Relaxed structures: TaRh2Zn

In TaRh2Zn, one Zn atom in 8 was replaced by Cu, Ga or Hg. All runs used one cell of 32 atoms, in which the atoms and the lattice relaxed.

Cu substituting for Zn in TaRh2Zn (I4/mmm), 1 in 8, relaxed in r2SCAN:
{"group": "I4/mmm", "cell": {"a": 8.198, "c": 13.77}, "sites": [["Cu", "2a", 0, 0, 0], ["Rh", "16n", 0, 0.2493, 0.1271], ["Rh", "16n", 0, 0.2508, 0.3767], ["Ta", "4d", 0, 0.5, 0.25], ["Ta", "4e", 0, 0, 0.2526], ["Ta", "8h", 0.2446, 0.2446, 0], ["Zn", "2b", 0, 0, 0.5], ["Zn", "4c", 0, 0.5, 0], ["Zn", "8f", 0.25, 0.25, 0.25]]}

Cu substituting for Zn in TaRh2Zn (I4/mmm), 1 in 8, relaxed in PBEsol:
{"group": "I4/mmm", "cell": {"a": 8.127, "c": 13.823}, "sites": [["Cu", "2a", 0, 0, 0], ["Rh", "16n", 0, 0.2493, 0.1268], ["Rh", "16n", 0, 0.2507, 0.3765], ["Ta", "4d", 0, 0.5, 0.25], ["Ta", "4e", 0, 0, 0.2524], ["Ta", "8h", 0.2449, 0.2449, 0], ["Zn", "2b", 0, 0, 0.5], ["Zn", "4c", 0, 0.5, 0], ["Zn", "8f", 0.25, 0.25, 0.25]]}

Ga substituting for Zn in TaRh2Zn (I4/mmm), 1 in 8, relaxed in r2SCAN:
{"group": "I4/mmm", "cell": {"a": 8.153, "c": 13.982}, "sites": [["Ga", "2a", 0, 0, 0], ["Rh", "16n", 0, 0.2498, 0.1243], ["Rh", "16n", 0, 0.25, 0.3746], ["Ta", "4d", 0, 0.5, 0.25], ["Ta", "4e", 0, 0, 0.2499], ["Ta", "8h", 0.2479, 0.2479, 0.5], ["Zn", "2b", 0, 0, 0.5], ["Zn", "4c", 0, 0.5, 0], ["Zn", "8f", 0.25, 0.25, 0.25]]}

Ga substituting for Zn in TaRh2Zn (I4/mmm), 1 in 8, relaxed in PBEsol:
{"group": "I4/mmm", "cell": {"a": 8.088, "c": 14.018}, "sites": [["Ga", "2a", 0, 0, 0], ["Rh", "16n", 0, 0.2499, 0.1244], ["Rh", "16n", 0, 0.25, 0.3746], ["Ta", "4d", 0, 0.5, 0.25], ["Ta", "4e", 0, 0, 0.2498], ["Ta", "8h", 0.2478, 0.2478, 0.5], ["Zn", "2b", 0, 0, 0.5], ["Zn", "4c", 0, 0.5, 0], ["Zn", "8f", 0.25, 0.25, 0.25]]}

Hg substituting for Zn in TaRh2Zn (I4/mmm), 1 in 8, relaxed in r2SCAN:
{"group": "I4/mmm", "cell": {"a": 8.208, "c": 13.953}, "sites": [["Hg", "2a", 0, 0, 0], ["Rh", "16n", 0, 0.2488, 0.3759], ["Rh", "16n", 0, 0.2549, 0.1291], ["Ta", "4d", 0, 0.5, 0.25], ["Ta", "4e", 0, 0, 0.2513], ["Ta", "8h", 0.2486, 0.2486, 0.5], ["Zn", "2b", 0, 0, 0.5], ["Zn", "4c", 0, 0.5, 0], ["Zn", "8f", 0.25, 0.25, 0.25]]}

Hg substituting for Zn in TaRh2Zn (I4/mmm), 1 in 8, relaxed in PBEsol:
{"group": "I4/mmm", "cell": {"a": 8.138, "c": 13.995}, "sites": [["Hg", "2a", 0, 0, 0], ["Rh", "16n", 0, 0.2489, 0.3758], ["Rh", "16n", 0, 0.2547, 0.1288], ["Ta", "4d", 0, 0.5, 0.25], ["Ta", "4e", 0, 0, 0.251], ["Ta", "8h", 0.2484, 0.2484, 0.5], ["Zn", "2b", 0, 0, 0.5], ["Zn", "4c", 0, 0.5, 0], ["Zn", "8f", 0.25, 0.25, 0.25]]}
